Triclinic NiSe5SF2 from first principles

This crystal was built from NiS6F2 (P-1) by replacing 83.3% of the S by Se in an ordered pattern.

Method
VASP relaxed the cell in rev-vdW-DF2, with PBE PAW potentials (F, S, Ni, Se), a 520 eV cutoff, Gaussian smearing of 0.1 eV. That geometry also served for the hybrid HSE06 (VASP) and r2SCAN+rVV10 (VASP).

Computing times, on virtual CPUs of a shared Intel Xeon server
Method | k-points | One run
rev-vdW-DF2 (VASP) | 9×5×5 | 2.8 min on 16 CPUs
r2SCAN+rVV10 (VASP) | 9×5×5 | 9.2 min on 8 CPUs
HSE06 (VASP) | 5×3×3 | 19 min on 16 CPUs
One run is the wall time to compute the 9-atom cell from scratch, at fixed geometry with those k-points, plus any analysis of its bands, orbitals and charges, which differs between methods. Semilocal runs correct the energies, forces and stresses of HSE06 (VASP) for a coarse k-mesh, and a single run's time leaves them out.

The properties listed below are for a state with no moment on Ni. The formation energy's elemental references include the S8 molecule. The HSE06 k-mesh is coarse, which can put its gap about 0.05 eV off.

Properties
Band gap (eV): rev-vdW-DF2 gives 0.46, HSE06 gives 1.90, r2SCAN+rVV10 gives 0.74
Formation energy (eV/atom): rev-vdW-DF2 gives −0.505
Volume per atom (Å³): rev-vdW-DF2 gives 20.97
Harmonic-mean electron mass (m_e): rev-vdW-DF2 gives 0.960, r2SCAN+rVV10 gives 1.085

In rev-vdW-DF2 the gap is indirect; the valence edge is mainly Se p and Ni d; the conduction edge is mainly Ni d and Se p. In Quantum ESPRESSO, rev-vdW-DF2 gives a band gap of 0.59 eV. Local-orbital LDA in the program SIESTA has no result, as its relaxation didn't settle in 14 steps.

Stability
Its rev-vdW-DF2 energy of mixing from NiS6F2 and NiSe6F2 in the P-1 structure is +4 meV/atom.

Structure
The crystal is triclinic (P1). Its primitive cell in extended XYZ format, in Å:
9
Lattice="4.0702 -0.0259 0.449 0.9542 6.9374 0.1251 2.1689 2.6689 6.9247" pbc="T T T"
F 3.206 7.973 6.173
F 4.007 1.543 1.311
Se 1.371 3.809 1.651
Se 5.818 5.735 5.919
Se 2.325 6.086 1.811
Se 4.893 3.475 5.64
Se 4.952 6.862 4.098
S 2.191 2.864 3.411
Ni 3.133 9.581 7.031